ZnAl2SnP4 (I-42m)

ZnAl2SnP4 was built from ZnIn2SnAs4 (I-42m) by replacing In by Al, then replacing As by P.

Our DFT code relaxed the cell in r2SCAN, with our DFT code's soft PAW datasets, plane waves to 500 eV, Gaussian smearing of 0.1 eV. A copy was also relaxed with the hybrid HSE06 (our DFT code), PBEsol (our DFT code) and the machine-learned potential PET-OMAD-S.

Computing times, on virtual CPUs of a shared AMD EPYC server
Method | k-points | One run
r2SCAN (our DFT code) | 9×9×9 | 1.7 min on 1 CPU
PBEsol (our DFT code) | 9×9×9 | 58 s on 1 CPU
TASK (VASP) | 9×9×9 | not given
r2SCAN+SOC (our DFT code) | 9×9×9 | 1.6 min on 2 CPUs
HSE06 (our DFT code) | 9×9×9 | 46 s on 12 CPUs
PET-OMAD-S | n/a | under 1 s on 1 CPU
One run is the wall time to compute the 8-atom cell from scratch, at fixed geometry with those k-points, plus any analysis of its bands, orbitals and charges, which differs between methods.

The formation energy's elemental references include orthorhombic P.

Tetragonal, I-42m (No. 121), with a = 5.566 Å, c = 11.116 Å
Zn 2a (0, 0, 0)
P 8i (0.261, 0.261, 0.3700)
Al 4d (0, 1/2, 1/4)
Sn 2b (0, 0, 1/2)

Al has 4 P at 2.38 Å; Zn has 4 P at 2.37 Å; Sn has 4 P at 2.51 Å.

At 0 K, r2SCAN finds no imaginary vibration at the zone centre.

Property | Method and value
Band gap (eV) | r2SCAN gives 1.54, HSE06 gives 2.05, PBEsol gives 1.16
Formation energy (eV/atom) | r2SCAN gives −0.508, HSE06 gives −0.497, PBEsol gives −0.382, PET-OMAD-S gives −0.373
Volume per atom (Å³) | r2SCAN gives 21.52, HSE06 gives 21.59, PBEsol gives 21.32, PET-OMAD-S gives 21.31
Bulk modulus (GPa) | PBEsol gives 80, PET-OMAD-S gives 77
Harmonic-mean electron mass (m_e) | r2SCAN gives 0.390, HSE06 gives 0.485, PBEsol gives 0.403
Harmonic-mean hole mass (m_e) | r2SCAN gives 0.28, HSE06 gives 0.28, PBEsol gives 0.25
Shear modulus (GPa) | PBEsol gives 43, PET-OMAD-S gives 39
Debye temperature from elasticity (K) | PBEsol gives 417, PET-OMAD-S gives 400

In r2SCAN the gap is indirect; the valence edge is mainly P p; the conduction edge is mainly P p and Sn s.